Relaxed structures: Cd5Hg3Te8

In Cd5Hg3Te8, one Cd atom in 10 (site 2 of 4) was replaced by Zn or In. All runs used one cell of 32 atoms, in which the atoms and the lattice relaxed.

Cd5Hg3Te8 (P-4), relaxed in LDA (CP2K):
{"group": "P-4", "cell": {"a": 6.464, "c": 12.898}, "sites": [["Cd", "1a", 0, 0, 0], ["Cd", "1b", 0, 0, 0.5], ["Cd", "1d", 0.5, 0.5, 0.5], ["Cd", "2g", 0, 0.5, 0.2501], ["Hg", "1c", 0.5, 0.5, 0], ["Hg", "2g", 0, 0.5, 0.7497], ["Te", "4h", 0.2491, 0.7501, 0.1251], ["Te", "4h", 0.2493, 0.2507, 0.3754]]}

Zn substituting for Cd (site 2 of 4) in Cd5Hg3Te8 (P-4), 1 in 10, relaxed in r2SCAN (our DFT code):
{"group": "I-4", "cell": {"a": 9.246, "c": 26.116}, "sites": [["Cd", "2a", 0, 0, 0], ["Cd", "4e", 0, 0, 0.2469], ["Cd", "4f", 0, 0.5, 0], ["Cd", "8g", 0.2465, 0.7532, 0.3762], ["Hg", "2c", 0, 0.5, 0.25], ["Hg", "2d", 0, 0.5, 0.75], ["Hg", "8g", 0.2451, 0.2461, 0.3765], ["Te", "8g", 0.0001, 0.2528, 0.1853], ["Te", "8g", 0.0004, 0.7498, 0.9375], ["Te", "8g", 0.0005, 0.2469, 0.6883], ["Te", "8g", 0.0012, 0.7616, 0.4418], ["Zn", "2b", 0, 0, 0.5]]}

Zn substituting for Cd (site 2 of 4) in Cd5Hg3Te8 (P-4), 1 in 10, relaxed in PBEsol (our DFT code):
{"group": "I-4", "cell": {"a": 9.158, "c": 25.843}, "sites": [["Cd", "2a", 0, 0, 0], ["Cd", "4e", 0, 0, 0.2471], ["Cd", "4f", 0, 0.5, 0.0001], ["Cd", "8g", 0.2464, 0.7531, 0.3762], ["Hg", "2c", 0, 0.5, 0.25], ["Hg", "2d", 0, 0.5, 0.75], ["Hg", "8g", 0.2455, 0.2464, 0.3764], ["Te", "8g", 0.0002, 0.2527, 0.1854], ["Te", "8g", 0.0005, 0.7498, 0.9375], ["Te", "8g", 0.0006, 0.2469, 0.6883], ["Te", "8g", 0.0011, 0.7613, 0.4417], ["Zn", "2b", 0, 0, 0.5]]}

Zn substituting for Cd (site 2 of 4) in Cd5Hg3Te8 (P-4), 1 in 10, relaxed in LDA (CP2K):
{"group": "I-4", "cell": {"a": 9.102, "c": 25.683}, "sites": [["Cd", "2a", 0, 0, 0], ["Cd", "4e", 0, 0, 0.247], ["Cd", "4f", 0, 0.5, 0.0003], ["Cd", "8g", 0.2463, 0.7531, 0.3762], ["Hg", "2c", 0, 0.5, 0.25], ["Hg", "2d", 0, 0.5, 0.75], ["Hg", "8g", 0.2453, 0.2464, 0.3765], ["Te", "8g", 0, 0.2528, 0.1853], ["Te", "8g", 0.0005, 0.2469, 0.6883], ["Te", "8g", 0.0005, 0.7497, 0.9375], ["Te", "8g", 0.0012, 0.7617, 0.4418], ["Zn", "2b", 0, 0, 0.5]]}

In substituting for Cd (site 2 of 4) in Cd5Hg3Te8 (P-4), 1 in 10, relaxed in r2SCAN (our DFT code):
{"group": "I-4", "cell": {"a": 9.322, "c": 26.369}, "sites": [["Cd", "2a", 0, 0, 0], ["Cd", "4e", 0, 0, 0.2507], ["Cd", "4f", 0, 0.5, 0.5003], ["Cd", "8g", 0.2481, 0.7503, 0.8753], ["Hg", "2c", 0, 0.5, 0.25], ["Hg", "2d", 0, 0.5, 0.75], ["Hg", "8g", 0.2438, 0.2489, 0.8726], ["In", "2b", 0, 0, 0.5], ["Te", "8g", 0.0007, 0.7501, 0.9382], ["Te", "8g", 0.0021, 0.25, 0.6873], ["Te", "8g", 0.0023, 0.2527, 0.4363], ["Te", "8g", 0.0028, 0.2486, 0.1882]]}

In substituting for Cd (site 2 of 4) in Cd5Hg3Te8 (P-4), 1 in 10, relaxed in PBEsol (our DFT code):
{"group": "I-4", "cell": {"a": 9.23, "c": 26.075}, "sites": [["Cd", "2a", 0, 0, 0], ["Cd", "4e", 0, 0, 0.2506], ["Cd", "4f", 0, 0.5, 0.5006], ["Cd", "8g", 0.2479, 0.7506, 0.8749], ["Hg", "2c", 0, 0.5, 0.25], ["Hg", "2d", 0, 0.5, 0.75], ["Hg", "8g", 0.2447, 0.2494, 0.8732], ["In", "2b", 0, 0, 0.5], ["Te", "8g", 0.0008, 0.7503, 0.938], ["Te", "8g", 0.0016, 0.2541, 0.436], ["Te", "8g", 0.0017, 0.25, 0.6873], ["Te", "8g", 0.0018, 0.2487, 0.1882]]}

In substituting for Cd (site 2 of 4) in Cd5Hg3Te8 (P-4), 1 in 10, relaxed in LDA (CP2K):
{"group": "I-4", "cell": {"a": 9.178, "c": 25.908}, "sites": [["Cd", "2a", 0, 0, 0], ["Cd", "4e", 0, 0, 0.2512], ["Cd", "4f", 0, 0.5, 0.5005], ["Cd", "8g", 0.2478, 0.7514, 0.8747], ["Hg", "2c", 0, 0.5, 0.25], ["Hg", "2d", 0, 0.5, 0.75], ["Hg", "8g", 0.2455, 0.2489, 0.8735], ["In", "2b", 0, 0, 0.5], ["Te", "8g", 0.0008, 0.7503, 0.938], ["Te", "8g", 0.0012, 0.2546, 0.4359], ["Te", "8g", 0.0013, 0.2482, 0.1885], ["Te", "8g", 0.0015, 0.2506, 0.6871]]}
